Relaxed structures: La4PdAg3

Biaxial strain was applied to La4PdAg3 in the (001) plane. Positive strain is tensile. Indices refer to the conventional cell of the ordered crystal (Pmm2). The atoms and the rest of the lattice relaxed, so that the only stress is the imposed one.

La4PdAg3 (Pmm2), relaxed in PBEsol:
{"group": "Pmm2", "cell": {"a": 3.959, "b": 4.808, "c": 11.196}, "sites": [["Ag", "1b", 0, 0.5, 0.5772], ["Ag", "1c", 0.5, 0, 0.2234], ["Ag", "1d", 0.5, 0.5, 0.0745], ["La", "1a", 0, 0, 0.9988], ["La", "1b", 0, 0.5, 0.2936], ["La", "1c", 0.5, 0, 0.5211], ["La", "1d", 0.5, 0.5, 0.7906], ["Pd", "1a", 0, 0, 0.7303]]}

La4PdAg3 (Pmm2), relaxed in HISS+SOC:
{"group": "Pmm2", "cell": {"a": 4.057, "b": 5.023, "c": 11.27}, "sites": [["Ag", "1b", 0, 0.5, 0.577], ["Ag", "1c", 0.5, 0, 0.2238], ["Ag", "1d", 0.5, 0.5, 0.0746], ["La", "1a", 0, 0, 0.9994], ["La", "1b", 0, 0.5, 0.2921], ["La", "1c", 0.5, 0, 0.5248], ["La", "1d", 0.5, 0.5, 0.7886], ["Pd", "1a", 0, 0, 0.7293]]}

La4PdAg3 (Pmm2), relaxed in HSE06:
{"group": "Pmm2", "cell": {"a": 4.036, "b": 4.996, "c": 11.272}, "sites": [["Ag", "1b", 0, 0.5, 0.5765], ["Ag", "1c", 0.5, 0, 0.2242], ["Ag", "1d", 0.5, 0.5, 0.074], ["La", "1a", 0, 0, 0.999], ["La", "1b", 0, 0.5, 0.2922], ["La", "1c", 0.5, 0, 0.5247], ["La", "1d", 0.5, 0.5, 0.7889], ["Pd", "1a", 0, 0, 0.7302]]}

La4PdAg3 (Pmm2), -1.5% biaxial strain in the (001) plane, relaxed in r2SCAN:
{"group": "Pmm2", "cell": {"a": 3.979, "b": 4.82, "c": 11.589}, "sites": [["Ag", "1b", 0, 0.5, 0.5731], ["Ag", "1c", 0.5, 0, 0.2262], ["Ag", "1d", 0.5, 0.5, 0.0714], ["La", "1a", 0, 0, 0.0025], ["La", "1b", 0, 0.5, 0.291], ["La", "1c", 0.5, 0, 0.5249], ["La", "1d", 0.5, 0.5, 0.7867], ["Pd", "1a", 0, 0, 0.7337]]}

La4PdAg3 (Pmm2), -1.5% biaxial strain in the (001) plane, relaxed in PBEsol:
{"group": "Pmm2", "cell": {"a": 3.9, "b": 4.736, "c": 11.423}, "sites": [["Ag", "1b", 0, 0.5, 0.5764], ["Ag", "1c", 0.5, 0, 0.2238], ["Ag", "1d", 0.5, 0.5, 0.0738], ["La", "1a", 0, 0, 0.9999], ["La", "1b", 0, 0.5, 0.2943], ["La", "1c", 0.5, 0, 0.5204], ["La", "1d", 0.5, 0.5, 0.7896], ["Pd", "1a", 0, 0, 0.7314]]}

La4PdAg3 (Pmm2), -1.5% biaxial strain in the (001) plane, relaxed in HISS+SOC:
{"group": "Pmm2", "cell": {"a": 3.997, "b": 4.947, "c": 11.502}, "sites": [["Ag", "1b", 0, 0.5, 0.5761], ["Ag", "1c", 0.5, 0, 0.224], ["Ag", "1d", 0.5, 0.5, 0.0742], ["La", "1a", 0, 0, 0.0011], ["La", "1b", 0, 0.5, 0.2932], ["La", "1c", 0.5, 0, 0.5245], ["La", "1d", 0.5, 0.5, 0.7871], ["Pd", "1a", 0, 0, 0.7294]]}

La4PdAg3 (Pmm2), -1.5% biaxial strain in the (001) plane, relaxed in HSE06:
{"group": "Pmm2", "cell": {"a": 3.977, "b": 4.921, "c": 11.5}, "sites": [["Ag", "1b", 0, 0.5, 0.5756], ["Ag", "1c", 0.5, 0, 0.2244], ["Ag", "1d", 0.5, 0.5, 0.0736], ["La", "1a", 0, 0, 0.0009], ["La", "1b", 0, 0.5, 0.2931], ["La", "1c", 0.5, 0, 0.5244], ["La", "1d", 0.5, 0.5, 0.7873], ["Pd", "1a", 0, 0, 0.7303]]}

La4PdAg3 (Pmm2), -0.75% biaxial strain in the (001) plane, relaxed in r2SCAN:
{"group": "Pmm2", "cell": {"a": 4.009, "b": 4.856, "c": 11.464}, "sites": [["Ag", "1b", 0, 0.5, 0.5736], ["Ag", "1c", 0.5, 0, 0.226], ["Ag", "1d", 0.5, 0.5, 0.0717], ["La", "1a", 0, 0, 0.002], ["La", "1b", 0, 0.5, 0.2905], ["La", "1c", 0.5, 0, 0.5253], ["La", "1d", 0.5, 0.5, 0.7871], ["Pd", "1a", 0, 0, 0.7333]]}

La4PdAg3 (Pmm2), -0.75% biaxial strain in the (001) plane, relaxed in PBEsol:
{"group": "Pmm2", "cell": {"a": 3.929, "b": 4.772, "c": 11.306}, "sites": [["Ag", "1b", 0, 0.5, 0.5768], ["Ag", "1c", 0.5, 0, 0.2236], ["Ag", "1d", 0.5, 0.5, 0.0742], ["La", "1a", 0, 0, 0.9993], ["La", "1b", 0, 0.5, 0.2939], ["La", "1c", 0.5, 0, 0.5207], ["La", "1d", 0.5, 0.5, 0.7901], ["Pd", "1a", 0, 0, 0.7308]]}

La4PdAg3 (Pmm2), -0.75% biaxial strain in the (001) plane, relaxed in HISS+SOC:
{"group": "Pmm2", "cell": {"a": 4.027, "b": 4.985, "c": 11.379}, "sites": [["Ag", "1b", 0, 0.5, 0.5765], ["Ag", "1c", 0.5, 0, 0.224], ["Ag", "1d", 0.5, 0.5, 0.0743], ["La", "1a", 0, 0, 0], ["La", "1b", 0, 0.5, 0.2926], ["La", "1c", 0.5, 0, 0.5246], ["La", "1d", 0.5, 0.5, 0.7879], ["Pd", "1a", 0, 0, 0.7296]]}

La4PdAg3 (Pmm2), -0.75% biaxial strain in the (001) plane, relaxed in HSE06:
{"group": "Pmm2", "cell": {"a": 4.007, "b": 4.959, "c": 11.376}, "sites": [["Ag", "1b", 0, 0.5, 0.576], ["Ag", "1c", 0.5, 0, 0.2243], ["Ag", "1d", 0.5, 0.5, 0.0738], ["La", "1a", 0, 0, 0.9998], ["La", "1b", 0, 0.5, 0.2926], ["La", "1c", 0.5, 0, 0.5245], ["La", "1d", 0.5, 0.5, 0.7882], ["Pd", "1a", 0, 0, 0.7304]]}

La4PdAg3 (Pmm2), +0.75% biaxial strain in the (001) plane, relaxed in r2SCAN:
{"group": "Pmm2", "cell": {"a": 4.07, "b": 4.93, "c": 11.223}, "sites": [["Ag", "1b", 0, 0.5, 0.5749], ["Ag", "1c", 0.5, 0, 0.2255], ["Ag", "1d", 0.5, 0.5, 0.0726], ["La", "1a", 0, 0, 0.0007], ["La", "1b", 0, 0.5, 0.29], ["La", "1c", 0.5, 0, 0.5254], ["La", "1d", 0.5, 0.5, 0.7881], ["Pd", "1a", 0, 0, 0.7323]]}

La4PdAg3 (Pmm2), +0.75% biaxial strain in the (001) plane, relaxed in PBEsol:
{"group": "Pmm2", "cell": {"a": 3.989, "b": 4.844, "c": 11.093}, "sites": [["Ag", "1b", 0, 0.5, 0.5776], ["Ag", "1c", 0.5, 0, 0.2233], ["Ag", "1d", 0.5, 0.5, 0.0748], ["La", "1a", 0, 0, 0.9983], ["La", "1b", 0, 0.5, 0.2932], ["La", "1c", 0.5, 0, 0.5214], ["La", "1d", 0.5, 0.5, 0.7911], ["Pd", "1a", 0, 0, 0.7299]]}

La4PdAg3 (Pmm2), +0.75% biaxial strain in the (001) plane, relaxed in HISS+SOC:
{"group": "Pmm2", "cell": {"a": 4.088, "b": 5.06, "c": 11.164}, "sites": [["Ag", "1b", 0, 0.5, 0.5777], ["Ag", "1c", 0.5, 0, 0.2235], ["Ag", "1d", 0.5, 0.5, 0.075], ["La", "1a", 0, 0, 0.9986], ["La", "1b", 0, 0.5, 0.2916], ["La", "1c", 0.5, 0, 0.5249], ["La", "1d", 0.5, 0.5, 0.7894], ["Pd", "1a", 0, 0, 0.729]]}

La4PdAg3 (Pmm2), +0.75% biaxial strain in the (001) plane, relaxed in HSE06:
{"group": "Pmm2", "cell": {"a": 4.068, "b": 5.034, "c": 11.166}, "sites": [["Ag", "1b", 0, 0.5, 0.5771], ["Ag", "1c", 0.5, 0, 0.2239], ["Ag", "1d", 0.5, 0.5, 0.0744], ["La", "1a", 0, 0, 0.9982], ["La", "1b", 0, 0.5, 0.2917], ["La", "1c", 0.5, 0, 0.5248], ["La", "1d", 0.5, 0.5, 0.7896], ["Pd", "1a", 0, 0, 0.7297]]}

La4PdAg3 (Pmm2), +1.5% biaxial strain in the (001) plane, relaxed in r2SCAN:
{"group": "Pmm2", "cell": {"a": 4.1, "b": 4.966, "c": 11.118}, "sites": [["Ag", "1b", 0, 0.5, 0.5755], ["Ag", "1c", 0.5, 0, 0.2253], ["Ag", "1d", 0.5, 0.5, 0.0731], ["La", "1a", 0, 0, 0], ["La", "1b", 0, 0.5, 0.2898], ["La", "1c", 0.5, 0, 0.5254], ["La", "1d", 0.5, 0.5, 0.7886], ["Pd", "1a", 0, 0, 0.7317]]}

La4PdAg3 (Pmm2), +1.5% biaxial strain in the (001) plane, relaxed in PBEsol:
{"group": "Pmm2", "cell": {"a": 4.018, "b": 4.88, "c": 11.0}, "sites": [["Ag", "1b", 0, 0.5, 0.5779], ["Ag", "1c", 0.5, 0, 0.2232], ["Ag", "1d", 0.5, 0.5, 0.0751], ["La", "1a", 0, 0, 0.9979], ["La", "1b", 0, 0.5, 0.2929], ["La", "1c", 0.5, 0, 0.5217], ["La", "1d", 0.5, 0.5, 0.7913], ["Pd", "1a", 0, 0, 0.7295]]}

La4PdAg3 (Pmm2), +1.5% biaxial strain in the (001) plane, relaxed in HISS+SOC:
{"group": "Pmm2", "cell": {"a": 4.119, "b": 5.098, "c": 11.067}, "sites": [["Ag", "1b", 0, 0.5, 0.5784], ["Ag", "1c", 0.5, 0, 0.2231], ["Ag", "1d", 0.5, 0.5, 0.0755], ["La", "1a", 0, 0, 0.998], ["La", "1b", 0, 0.5, 0.2912], ["La", "1c", 0.5, 0, 0.5251], ["La", "1d", 0.5, 0.5, 0.7899], ["Pd", "1a", 0, 0, 0.7284]]}

La4PdAg3 (Pmm2), +1.5% biaxial strain in the (001) plane, relaxed in HSE06:
{"group": "Pmm2", "cell": {"a": 4.098, "b": 5.071, "c": 11.071}, "sites": [["Ag", "1b", 0, 0.5, 0.5778], ["Ag", "1c", 0.5, 0, 0.2236], ["Ag", "1d", 0.5, 0.5, 0.0749], ["La", "1a", 0, 0, 0.9975], ["La", "1b", 0, 0.5, 0.2913], ["La", "1c", 0.5, 0, 0.5251], ["La", "1d", 0.5, 0.5, 0.7901], ["Pd", "1a", 0, 0, 0.7292]]}

La4PdAg3 (Pmm2), +1.5% biaxial strain in the (001) plane, other dimensions held, relaxed in r2SCAN:
{"group": "Pmm2", "cell": {"a": 4.1, "b": 4.966, "c": 11.34}, "sites": [["Ag", "1b", 0, 0.5, 0.5748], ["Ag", "1c", 0.5, 0, 0.2251], ["Ag", "1d", 0.5, 0.5, 0.0724], ["La", "1a", 0, 0, 0.0014], ["La", "1b", 0, 0.5, 0.289], ["La", "1c", 0.5, 0, 0.5275], ["La", "1d", 0.5, 0.5, 0.7872], ["Pd", "1a", 0, 0, 0.7321]]}

La4PdAg3 (Pmm2), +1.5% biaxial strain in the (001) plane, other dimensions held, relaxed in PBEsol:
{"group": "Pmm2", "cell": {"a": 4.018, "b": 4.88, "c": 11.196}, "sites": [["Ag", "1b", 0, 0.5, 0.5773], ["Ag", "1c", 0.5, 0, 0.2232], ["Ag", "1d", 0.5, 0.5, 0.0744], ["La", "1a", 0, 0, 0.9992], ["La", "1b", 0, 0.5, 0.2919], ["La", "1c", 0.5, 0, 0.5236], ["La", "1d", 0.5, 0.5, 0.7899], ["Pd", "1a", 0, 0, 0.73]]}

La4PdAg3 (Pmm2), +1.5% biaxial strain in the (001) plane, other dimensions held, relaxed in HISS+SOC:
{"group": "Pmm2", "cell": {"a": 4.119, "b": 5.098, "c": 11.27}, "sites": [["Ag", "1b", 0, 0.5, 0.5776], ["Ag", "1c", 0.5, 0, 0.2233], ["Ag", "1d", 0.5, 0.5, 0.0748], ["La", "1a", 0, 0, 0.9991], ["La", "1b", 0, 0.5, 0.2907], ["La", "1c", 0.5, 0, 0.5269], ["La", "1d", 0.5, 0.5, 0.7885], ["Pd", "1a", 0, 0, 0.7287]]}

La4PdAg3 (Pmm2), +1.5% biaxial strain in the (001) plane, other dimensions held, relaxed in HSE06:
{"group": "Pmm2", "cell": {"a": 4.098, "b": 5.071, "c": 11.269}, "sites": [["Ag", "1b", 0, 0.5, 0.5769], ["Ag", "1c", 0.5, 0, 0.2238], ["Ag", "1d", 0.5, 0.5, 0.0742], ["La", "1a", 0, 0, 0.9988], ["La", "1b", 0, 0.5, 0.2908], ["La", "1c", 0.5, 0, 0.5269], ["La", "1d", 0.5, 0.5, 0.7887], ["Pd", "1a", 0, 0, 0.7296]]}
